Computed properties of ScTaZr6 (P-6m2)

This crystal was modelled from ScHfZr6 (P-6m2) by replacing Hf by Ta.

r2SCAN: meta-GGA DFT (VASP), gave the structure
PBEsol: plane-wave DFT (VASP), relaxed for itself
PET-OMat-S: machine-learned potential, relaxed for itself
LDA: plane-wave DFT (GPAW), at the r2SCAN geometry

Computing times, on virtual CPUs of a shared Intel Xeon server
Method | k-points | One run
r2SCAN (VASP) | 6×6×7 | not given
r2SCAN (GPAW) | 6×6×7 | 12 min on 2 CPUs
PBEsol (VASP) | 6×6×7 | not given
LDA (GPAW) | 6×6×7 | 4.8 min on 2 CPUs
PET-OMat-S | n/a | under 1 s on 1 CPU
One run is the wall time to compute the 8-atom cell from scratch, at fixed geometry with those k-points, plus any analysis of its bands, orbitals and charges, which differs between methods.

The density of states is a broadened average over interpolated bands, and can be 20% or more from the value at the Fermi level itself. A review of the runs doubts the formation energy from LDA (GPAW), as the result may owe much to the strain of another method's geometry.

The crystal is hexagonal (P-6m2). Its primitive cell in extended XYZ format, in Å:
8
Lattice="6.4154 0 0 -3.2077 5.5559 0 0 0 5.1033" pbc="T T T"
Sc 0 0 0
Zr 1.56 2.803 0
Zr -1.56 2.803 0
Zr 0 5.505 0
Zr 4.805 0.93 2.552
Zr 1.61 0.93 2.552
Zr 3.208 3.697 2.552
Ta 0 3.704 2.552

Formation energy (eV/atom): r2SCAN gives 0.056, PBEsol gives 0.057, PET-OMat-S gives 0.056
Volume per atom (Å³): r2SCAN gives 22.74, PBEsol gives 21.81, PET-OMat-S gives 22.64
Bulk modulus (GPa): PET-OMat-S gives 93
Density of states at E_F (states/eV per atom): r2SCAN gives 0.87, PBEsol gives 1.05, LDA gives 1.10

It has no band gap in r2SCAN, and the states at the Fermi level are mainly Zr d.

At 0 K, PET-OMat-S finds no imaginary vibration in a supercell of 64 atoms. In r2SCAN it is unstable against its elements.